Relaxed structures: ScNi2

The amount of Hf in ScNi2 was varied, by putting it in place of one Sc atom in cells of 24 and 12 atoms. In each cell the atoms and the lattice relaxed.

Hf substituting for Sc in ScNi2 (Fd-3m), 12.5% Hf, relaxed in PBEsol (VASP):
{"group": "P-43m", "cell": {"a": 6.813}, "sites": [["Hf", "1a", 0, 0, 0], ["Ni", "4e", 0.3747, 0.3747, 0.6253], ["Ni", "12i", 0.1237, 0.1237, 0.6273], ["Sc", "3c", 0, 0.5, 0.5], ["Sc", "4e", 0.2526, 0.2526, 0.2526]]}

Hf substituting for Sc in ScNi2 (Fd-3m), 25% Hf, relaxed in PBEsol (VASP):
{"group": "P-4m2", "cell": {"a": 4.82, "c": 6.809}, "sites": [["Hf", "1a", 0, 0, 0], ["Ni", "4j", 0, 0.2477, 0.3723], ["Ni", "4k", 0.248, 0.5, 0.1222], ["Sc", "1c", 0.5, 0.5, 0.5], ["Sc", "2g", 0, 0.5, 0.7445]]}
